Computed properties of Sc2AlN3 (C2/c)

Sc2AlN3 was built from Sc2AlN3 (Immm; itself made from ScN by substitution) by rearranging the Al and Sc atoms into a pattern of space group C2/c.

PBE: plane-wave DFT (VASP), gave the structure
PET-OMat-S: machine-learned potential, relaxed for itself

Computing times, on virtual CPUs of a shared server
Method | k-points | One run
PBE (VASP) | 6×6×5 | 4.4 min on 2 CPUs
HSE06 (VASP) | 3×3×3 | 20 min on 6 CPUs
PET-OMat-S | n/a | under 1 s on 1 CPU
One run is the wall time to compute the 12-atom cell from scratch, at fixed geometry with those k-points, plus any analysis of its bands, orbitals and charges, which differs between methods.

The crystal is monoclinic (C2/c). Its primitive cell in extended XYZ format, in Å:
12
Lattice="-1.5653 -2.1761 -4.6844 1.5559 2.1761 -4.6876 3.1239 -4.354 -0.0031" pbc="T T T"
N 3.16 -2.096 -4.643
N -0.046 -2.258 -4.64
N 1.518 -4.435 -3.172
N 1.6 0.081 -3.172
N 1.556 -4.354 -6.25
N 1.555 0 -6.25
Al 1.553 -2.177 -9.317
Al -0.008 0 -7.866
Sc -0.005 0 -4.702
Sc 1.559 -2.177 -3.11
Sc -0.002 0 -1.565
Sc 1.556 -2.177 -6.247

Sc has 6 N at 2.18 to 2.27 Å; Al has 6 N at 2.10 to 2.25 Å.

Property | Method and value
Band gap (eV) | PBE gives 0.56
Formation energy (eV/atom) | PBE gives −1.577, PET-OMat-S gives −1.636
Volume per atom (Å³) | PBE gives 10.62, PET-OMat-S gives 10.62
Bulk modulus (GPa) | PET-OMat-S gives 209
Harmonic-mean hole mass (m_e) | PBE gives 0.41

In PBE the gap is indirect; the valence edge is mainly N p; the conduction edge is mainly Sc d.

At 0 K, PET-OMat-S finds no imaginary vibration at the zone centre. In PBE another ordering, of space group C2/m, lies 11 meV/atom lower.